Crystal record: EuB2C (Pbam)

The starting structure is that of LuB2C (Pbam), with Lu replaced by Eu.

VASP relaxed the atoms and the lattice in PBE+U, with PBE PAW potentials (B, C, Eu), a 520 eV cutoff, Gaussian smearing of 0.1 eV, U = 6 eV on Eu f and 4×4×7 k-points along the computed cell's own vectors. The spins are collinear and spin–orbit coupling is left out, so no moment has an orbital part. An atom's moment is the part within a sphere round it, so the atoms' moments needn't add up to the cell's. In a test, a search of spin orders like the one below ended with antiparallel spins for three in four known antiferromagnets, and with parallel ones for seven in eight ferromagnets.

Computing times, on virtual CPUs of a shared Intel Xeon server
Method | k-points | Work | Runs | Total CPU time
PBE+U (VASP) | 4×4×7 | 1 cell of 16 atoms, relaxed | 5 | 21 h
A total includes any relaxation, mostly from another method's geometry, and further runs for band edges, spin states, other properties or references, whose cells and meshes can differ.

The PBE+U formation energy is against the pure elements, each relaxed by the same method, and has no fitted corrections. In a test on known compounds, such values lay typically 0.05 eV per atom from measured enthalpies, and over 0.18 in one case of ten. It doesn't show whether the crystal is stable against other compounds.

The crystal is orthorhombic, Pbam (No. 55), with a = 6.804 Å, b = 6.826 Å, c = 4.154 Å. These and the sites are of the conventional cell, and the computed one has 16 atoms.

Element | Site | Position | Spin moment in PBE+U (μB)
B | 4g | 0.0945, 0.0979, 0 | −0.04
B | 4g | 0.3528, 0.0349, 0 | −0.01
C | 4g | 0.0409, 0.3214, 0 | −0.02
Eu | 4h | 0.3133, 0.3148, 1/2 | 6.68

Property | Method and value
Net spin moment of the 16-atom cell | PBE+U gives 28.03 μB
Formation energy | PBE+U gives −0.208 eV/atom
Volume | PBE+U gives 12.06 Å³ per atom

In PBE+U the state given has parallel spins, and no gap or one of under 0.1 eV. Its spins started with sizes of 7 μB on Eu. The crystal was first relaxed from a start with parallel spins, and two other patterns of signs were then tried at that geometry. The first state is the one given. The nearest other had antiparallel spins that don't cancel, with a net moment of 13.98 μB for this cell, and lay 15 meV per atom of Eu above it. An order that wasn't tried may lie lower. The relaxation kept the symmetry of the atoms and their starting spins. Any distortions of under 0.02 Å were then averaged out.